ZrNb3Ti2Ge4 (Amm2)

ZrNb3Ti2Ge4 was derived from Zr2TiSi2 (P4/mbm) by replacing Si by Ge, then replacing 75% of the Zr by Nb in an ordered pattern.

Method
The geometry is from r2SCAN (VASP, 500 eV cutoff) under symmetry constraints. Single-point runs followed with TPSS (VASP). Values from PBEsol (Quantum ESPRESSO) and the machine-learned potential SevenNet-0 follow a separate relaxation.

Computing times, on virtual CPUs of a shared AMD EPYC server
Method | k-points | One run
r2SCAN (VASP) | 5×5×8 | not given
r2SCAN (GPAW) | 5×5×8 | 2.1 min on 8 CPUs
PBEsol (Quantum ESPRESSO) | 5×5×8 | not given
TPSS (VASP) | 5×5×8 | not given
MS1 (VASP) | 5×5×8 | not given
SevenNet-0 | n/a | under 1 s on 1 CPU
PBEsol+DMFT (w2dynamics) | 10×6×6 | not given
One run is the wall time to compute the 10-atom cell from scratch, at fixed geometry with those k-points, plus any analysis of its bands, orbitals and charges, which differs between methods. DMFT's k-points and times are for primitive cells, which can have fewer atoms, and one run covers its bands and all the iterations of its loop.

The density of states is a broadened average over interpolated bands, and can be 20% or more from the value at the Fermi level itself.

Structure
The crystal is orthorhombic (Amm2). Its primitive cell in POSCAR format:
ZrNb3Ti2Ge4
1.0
6.8287 -0.0232 0
-0.0232 6.8287 0
0 0 3.6166
Ge Ti Nb Zr
4 2 3 1
Direct
0.3624 0.8685 0.5
0.6315 0.1376 0.5
0.1335 0.3665 0.5
0.8718 0.6282 0.5
0.0006 0.0017 0.5
0.4983 0.4994 0.5
0.1705 0.6659 0
0.8341 0.3295 0
0.3282 0.1718 0
0.669 0.831 0

Properties
Formation energy (eV/atom): r2SCAN gives −0.676, PBEsol gives −0.686, SevenNet-0 gives −0.610
Volume per atom (Å³): r2SCAN gives 16.86, PBEsol gives 16.50, SevenNet-0 gives 17.47
Bulk modulus (GPa): SevenNet-0 gives 154
Density of states within 0.4 eV of E_F (states/eV per atom): r2SCAN gives 0.40, PBEsol gives 0.45, TPSS gives 0.45

It has no band gap in r2SCAN, and the states at the Fermi level are mainly Nb d and Ti d. Dynamical mean-field theory (PBEsol+DMFT in w2dynamics; U = 3 eV and J = 0.48 eV on Nb d; U = 3.7 eV and J = 0.57 eV on Ti d) describes the paramagnet at 600 K. Such results depend on U and J. The paramagnet is a Fermi liquid. It has a mass enhancement of 1.1 and no large unscreened d moment.

Stability
At 0 K, SevenNet-0 finds no imaginary vibration in a supercell of 80 atoms.